Relaxed structures: Al3As2Sb

In Al3As2Sb, every Sb atom was replaced by P or Bi. Each began in the structure of Al3As2Sb, and the atoms and the lattice relaxed within its symmetry.

Al3As2Sb (Imm2), relaxed in N12 (VASP):
{"group": "Imm2", "cell": {"a": 4.096, "b": 12.281, "c": 5.783}, "sites": [["Al", "2a", 0, 0, 0.0259], ["Al", "4d", 0, 0.324, 0.9873], ["As", "4d", 0, 0.1687, 0.2508], ["Sb", "2b", 0, 0.5, 0.2479]]}

Al3As2P (Imm2), relaxed in N12 (VASP):
{"group": "Imm2", "cell": {"a": 3.927, "b": 11.776, "c": 5.547}, "sites": [["Al", "2a", 0, 0, 0.0118], ["Al", "4d", 0, 0.3379, 0.9942], ["As", "4d", 0, 0.1659, 0.7507], ["P", "2b", 0, 0.5, 0.7486]]}

Al3As2Bi (Imm2), relaxed in N12 (VASP):
{"group": "Imm2", "cell": {"a": 4.139, "b": 12.416, "c": 5.854}, "sites": [["Al", "2a", 0, 0, 0.9636], ["Al", "4d", 0, 0.3201, 0.0178], ["As", "4d", 0, 0.1695, 0.7488], ["Bi", "2b", 0, 0.5, 0.7533]]}

Al3As2Bi (Imm2), relaxed in r2SCAN (VASP):
{"group": "Imm2", "cell": {"a": 4.166, "b": 12.502, "c": 5.894}, "sites": [["Al", "2a", 0, 0, 0.0337], ["Al", "4d", 0, 0.3211, 0.9837], ["As", "4d", 0, 0.1693, 0.251], ["Bi", "2b", 0, 0.5, 0.2469]]}

Al3As2Bi (Imm2), held on the lattice of Al3As2Sb, relaxed in PBEsol (Quantum ESPRESSO):
{"group": "Imm2", "cell": {"a": 4.128, "b": 12.374, "c": 5.826}, "sites": [["Al", "2a", 0, 0, 0.0344], ["Al", "4d", 0, 0.3206, 0.9831], ["As", "4d", 0, 0.1693, 0.2517], ["Bi", "2b", 0, 0.5, 0.246]]}

Al3As2Bi (Imm2), held on the lattice of Al3As2Sb, relaxed in N12 (VASP):
{"group": "Imm2", "cell": {"a": 4.096, "b": 12.281, "c": 5.783}, "sites": [["Al", "2a", 0, 0, 0.0367], ["Al", "4d", 0, 0.3199, 0.982], ["As", "4d", 0, 0.1695, 0.2517], ["Bi", "2b", 0, 0.5, 0.246]]}

Al3As2Bi (Imm2), held on the lattice of Al3As2Sb, relaxed in r2SCAN (VASP):
{"group": "Imm2", "cell": {"a": 4.133, "b": 12.398, "c": 5.839}, "sites": [["Al", "2a", 0, 0, 0.0339], ["Al", "4d", 0, 0.321, 0.9835], ["As", "4d", 0, 0.1694, 0.2513], ["Bi", "2b", 0, 0.5, 0.2465]]}
